Orthorhombic GaSc6AlN8 from first principles

GaSc6AlN8 was built from YSc6InN8 (Pmm2; itself made from ScN by substitution) by replacing In by Al, then replacing Y by Ga.

How was it computed?
Structure relaxed by PBE in the program VASP. Relaxed separately: the machine-learned potential MACE-MPA-0.

Computing times, on virtual CPUs of a shared server
Method | k-points | One run
PBE (VASP) | 10×7×3 | 3 min on 8 CPUs
MACE-MPA-0 | n/a | under 1 s on 1 CPU
One run is the wall time to compute the 16-atom cell from scratch, at fixed geometry with those k-points, plus any analysis of its bands, orbitals and charges, which differs between methods.

Where are the atoms?
data_GaSc6AlN8
_symmetry_space_group_name_H-M 'Pmm2'
_symmetry_Int_Tables_number 25
_cell_length_a 3.135
_cell_length_b 4.496
_cell_length_c 12.485
_cell_angle_alpha 90
_cell_angle_beta 90
_cell_angle_gamma 90
loop_
_atom_site_label
_atom_site_fract_x
_atom_site_fract_y
_atom_site_fract_z
N1 0 0.5 0.9893
N2 0.5 0 0.8732
N3 0 0.5 0.7584
N4 0.5 0 0.6227
N5 0 0.5 0.5029
N6 0.5 0 0.3801
N7 0 0.5 0.2494
N8 0.5 0 0.124
Sc1 0 0 0.9953
Sc2 0 0 0.751
Sc3 0.5 0.5 0.6267
Sc4 0.5 0.5 0.379
Sc5 0 0 0.2514
Sc6 0.5 0.5 0.1213
Ga1 0 0 0.5018
Al1 0.5 0.5 0.8737

Sc has 6 N at 2.19 to 2.27 Å; Al has 6 N at 2.13 to 2.25 Å; Ga has 6 N at 2.18 to 2.25 Å.

What does the calculation predict?
Band gap (eV): PBE gives 0.45
Formation energy (eV/atom): PBE gives −1.526, MACE-MPA-0 gives −1.574
Volume per atom (Å³): PBE gives 11.00, MACE-MPA-0 gives 10.90
Harmonic-mean hole mass (m_e): PBE gives 0.39

In PBE the gap is direct; the valence edge is mainly N p; the conduction edge is mainly Sc d.

What is known of its stability?
At 0 K, MACE-MPA-0 finds it unstable, with imaginary vibration at the zone centre (down to 88i cm⁻¹).